Ta4RhAl (I422)

Ta4RhAl was derived from Ta4CoGa (I422) by replacing Co by Rh, then replacing Ga by Sn, then replacing Sn by Al.

Method
The geometry is from PBEsol (420 eV cutoff) under symmetry constraints. Values from the hybrid HSE06, the machine-learned potential MACE-MPA-0 and r2SCAN follow a separate relaxation.

Computing times, on virtual CPUs of a shared AMD EPYC server
Method | k-points | One run
PBEsol | 10×10×10 | 43 s on 1 CPU
r2SCAN | 10×10×10 | 42 s on 1 CPU
HSE12s | 8×8×8 | 66 s on 6 CPUs
HSE06 | 8×8×8 | 58 s on 6 CPUs
MACE-MPA-0 | n/a | under 1 s on 1 CPU
One run is the wall time to compute the 6-atom cell from scratch, at fixed geometry with those k-points, plus any analysis of its bands, orbitals and charges, which differs between methods.

HSE06 tends to make a metal's bands too wide and its moments too large, so a GGA is often nearer to measurement. The density of states is a broadened average over interpolated bands, and can be 20% or more from the value at the Fermi level itself.

Structure
{"space_group": "I422 (No. 97)", "abc_angstrom": [6.351, 6.351, 4.978], "angles": [90, 90, 90], "sites": [["Rh", "2a", 0, 0, 0], ["Al", "2b", 0, 0, 0.5], ["Ta", "8j", 0.3454, 0.1546, 0.25]]}

Properties
Property | PBEsol | HSE06 | MACE-MPA-0 | r2SCAN
Formation energy (eV/atom) | −0.193 | −0.298 | −0.233 | −0.235
Volume per atom (Å³) | 16.73 | 16.97 | 17.30 | 17.01
Bulk modulus (GPa) | 212 | n/a | 229 | 210
Density of states at E_F (states/eV per atom) | 0.92 | 0.74 | n/a | 0.92
Shear modulus (GPa) | 48 | n/a | 57 | 42
Debye temperature from elasticity (K) | 242 | n/a | 265 | 229
Highest phonon at Γ (cm⁻¹) | 438 | 433 | 359 | 432

It has no band gap in PBEsol, and the states at the Fermi level are mainly Ta d. It has none in HSE12s or HSE06 either.

Stability
At 0 K, PBEsol finds no imaginary vibration at the zone centre, though HSE06 finds almost no stiffness against one strain.